MnPtNiGa (F-43m)

The starting structure is that of Ni2MnGa (Fm-3m), with half of the Ni replaced by Pt in one ordered arrangement.

Structure relaxed by PBE in the program VASP. Also run on that structure: r2SCAN (VASP). Relaxed separately: the machine-learned potential MACE-MPA-0.

Computing times, on virtual CPUs of a shared server
Method | k-points | One run
PBE (VASP) | 11×11×11 | 88 s on 1 CPU
r2SCAN (VASP) | 11×11×11 | 10 min on 2 CPUs
MACE-MPA-0 | n/a | under 1 s on 1 CPU
One run is the wall time to compute the 4-atom cell from scratch, at fixed geometry with those k-points, plus any analysis of its bands, orbitals and charges, which differs between methods.

A machine-learned potential finds that this structure, once disturbed, distorts and gains at least 43 meV per atom. The density of states is a broadened average over interpolated bands, and can be 20% or more from the value at the Fermi level itself. The formation energy's elemental references include antiferromagnetic fcc Mn. The Fermi velocity is from interpolated bands, which at times puts it 10 to 20% too low. Bulk MnPtNiGa was computed with parallel spins. At its relaxed geometry under PBE, the lower of two antiparallel starts ends about 40 meV per magnetic atom higher, and no other order was tried.

Cubic, F-43m (No. 216), with a = 6.041 Å
Mn 4b (0, 0, 1/2)
Ni 4c (1/4, 1/4, 1/4)
Ga 4a (0, 0, 0)
Pt 4d (1/4, 1/4, 3/4)

Formation energy (eV/atom): PBE gives −0.391, MACE-MPA-0 gives −0.412
Spin moment per atom (μB): PBE gives 1.04, r2SCAN gives 1.16
Volume per atom (Å³): PBE gives 13.78, MACE-MPA-0 gives 13.84
Density of states at E_F (states/eV per atom): PBE gives 0.62, r2SCAN gives 0.63
Mean Fermi velocity (10⁵ m/s): PBE gives 4.8, r2SCAN gives 4.9

It has no band gap in PBE, and the states at the Fermi level are mainly Ni d and Mn d.

At 0 K, MACE-MPA-0 finds it unstable against strain.